Computed properties of In3AlAs3Sb (Pm)

This crystal was built from In3GaP3Sb (Pm; itself made from InP by substitution) by replacing P by As, then replacing Ga by Al.

How was it computed?
r2SCAN: meta-GGA DFT (our DFT code), gave the structure
HSE06: hybrid DFT (our DFT code), relaxed for itself
PBEsol: plane-wave DFT (our DFT code), relaxed for itself

Computing times, on virtual CPUs of a shared AMD EPYC server
Method | k-points | One run
r2SCAN (our DFT code) | 4×6×4 | 98 s on 1 CPU
r2SCAN (VASP) | 4×6×4 | not given
PBEsol (our DFT code) | 4×6×4 | 50 s on 1 CPU
mBJ (VASP) | 4×6×4 | not given
B1WC (VASP) | 2×4×2 | not given
HSE06 (our DFT code) | 2×4×2 | 90 s on 1 CPU
One run is the wall time to compute the 8-atom cell from scratch, at fixed geometry with those k-points, plus any analysis of its bands, orbitals and charges, which differs between methods. Semilocal runs correct the energies, forces and stresses of HSE06 (our DFT code) for a coarse k-mesh, and a single run's time leaves them out.

Spin-orbit coupling is left out of the properties listed below, though the crystal holds Sb. The HSE06 k-mesh is coarse, which can put its gap about 0.1 eV off.

What does the calculation predict?
Method | Band gap (eV) | Formation energy (eV/atom) | Volume per atom (Å³) | Bulk modulus (GPa)
r2SCAN | 0.02 | −0.362 | 28.60 | n/a
HSE06 | 0.32 | −0.344 | 28.57 | n/a
PBEsol | 0.00 | −0.179 | 28.31 | 55

The r2SCAN gap is so narrow that the bands may be crossed or inverted. The tight-binding model GFN1-xTB has no result, as it failed a test of convergence.

What is known of its stability?
At 0 K, r2SCAN finds no imaginary vibration at the zone centre.

Where are the atoms?
data_In3AlAs3Sb
_symmetry_space_group_name_H-M 'Pm'
_symmetry_Int_Tables_number 6
_cell_length_a 7.481
_cell_length_b 4.318
_cell_length_c 7.509
_cell_angle_alpha 90
_cell_angle_beta 109.37
_cell_angle_gamma 90
loop_
_atom_site_label
_atom_site_fract_x
_atom_site_fract_y
_atom_site_fract_z
As1 0.36 0.5 0.6209
As2 0.3757 0 0.1261
As3 0.8843 0 0.614
Al1 0.0063 0.5 0.5152
In1 0.0066 0 0.9876
In2 0.4881 0.5 0.9946
In3 0.4989 0 0.5006
Sb1 0.8802 0.5 0.141